Crystal record: NdOsSi (P4/nmm)

NdOsSi was modelled from NdRuSi (P4/nmm) by replacing Ru by Os.

How was it computed?
The geometry is from PBEsol (VASP, 500 eV cutoff) under symmetry constraints. Single-point runs followed with r2SCAN+SOC (VASP). Values from the machine-learned potential SevenNet-l3i5 follow a separate relaxation.

Computing times, on virtual CPUs of a shared Intel Xeon server
Method | k-points | One run
PBEsol (VASP) | 9×9×6 | 2.4 min on 4 CPUs
r2SCAN+SOC (VASP) | 9×9×6 | 18 min on 16 CPUs
r2SCAN (VASP) | 9×9×6 | 4.7 min on 16 CPUs
SevenNet-l3i5 | n/a | under 1 s on 1 CPU
One run is the wall time to compute the 6-atom cell from scratch, at fixed geometry with those k-points, plus any analysis of its bands, orbitals and charges, which differs between methods.

PBEsol: Without U the 4f levels lie too near the Fermi level. r2SCAN+SOC: Without U the 4f levels lie too near the Fermi level; the spins' axis needn't be the easy one; such a functional's orbital moments tend to be too small, by 30 to 50% in metallic Fe and Co and several times over in CoO; the orbital moments and any gap depend on which of an open shell's states the run finds, which needn't be the lowest. The density of states is a broadened average over interpolated bands, and can be 20% or more from the value at the Fermi level itself. Bulk NdOsSi was computed with parallel spins. At its relaxed geometry under PBEsol, one antiparallel start ends about 40 meV per magnetic atom higher, and no other order was tried.

Where are the atoms?
The crystal is tetragonal, P4/nmm (No. 129, origin choice 1), with a = 4.187 Å, c = 6.789 Å. Its sites are Si 2c (0, 1/2, 0.182); Os 2a (0, 0, 0); Nd 2c (1/2, 0, 0.324).

What does the calculation predict?
Property | PBEsol | r2SCAN+SOC | SevenNet-l3i5
Formation energy (eV/atom) | −0.630 | n/a | −0.666
Spin moment per atom (μB) | 1.16 | 1.23 | n/a
Volume per atom (Å³) | 19.84 | n/a | 21.48
Bulk modulus (GPa) | n/a | n/a | 75
Density of states at E_F (states/eV per atom) | 2.33 | 1.44 | n/a

It has no band gap in PBEsol, and the states at the Fermi level are mainly Nd f.

What is known of its stability?
At 0 K, SevenNet-l3i5 finds no imaginary vibration in a supercell of 24 atoms.